Crystal record: GaSb2PAs2 (I-4m2)

GaSb2PAs2 was built from GaAl2PAs2 (I-4m2; itself made from AlAs by substitution) by replacing Al by Sb.

Method
We optimised the atoms and lattice with plane-wave PBE in VASP, keeping the symmetry. For comparison we relaxed it with the machine-learned potential PET-MAD-S 1.6 and r2SCAN (VASP).

Computing times, on virtual CPUs of a shared server
Method | k-points | One run
PBE (VASP) | 10×10×10 | 2.9 min on 1 CPU
r2SCAN (VASP) | 10×10×10 | 3.3 min on 4 CPUs
PET-MAD-S 1.6 | n/a | under 1 s on 1 CPU
One run is the wall time to compute the 6-atom cell from scratch, at fixed geometry with those k-points, plus any analysis of its bands, orbitals and charges, which differs between methods.

The cell's proportions changed by 23% as it relaxed. A machine-learned potential finds that this structure, once disturbed, distorts and gains at least 183 meV per atom. The density of states is a broadened average over interpolated bands, and can be 20% or more from the value at the Fermi level itself. The formation energy's elemental references include orthorhombic P.

Properties
Method | Formation energy (eV/atom) | Volume per atom (Å³) | Density of states at E_F (states/eV per atom)
PBE | 0.173 | 28.50 | 0.33
PET-MAD-S 1.6 | 0.251 | 28.17 | n/a
r2SCAN | n/a | 27.49 | 0.28

It has no band gap in PBE.

Stability
At 0 K, PET-MAD-S 1.6 finds it unstable, with imaginary vibration at the zone centre (down to 74i cm⁻¹). In PBE it is unstable against its elements.

Structure
The crystal is tetragonal (I-4m2). Its primitive cell in fractional coordinates:
a, b, c = 4.039, 4.039, 10.862 Å; α, β, γ = 100.72°, 79.28°, 90°
Sb 0.3394 0.6606 0.3212
Sb 0.6606 0.3394 0.6788
P 0.25 0.25 0.5
Ga 0 0 0
As 0.9305 0.5695 0.139
As 0.5695 0.9305 0.861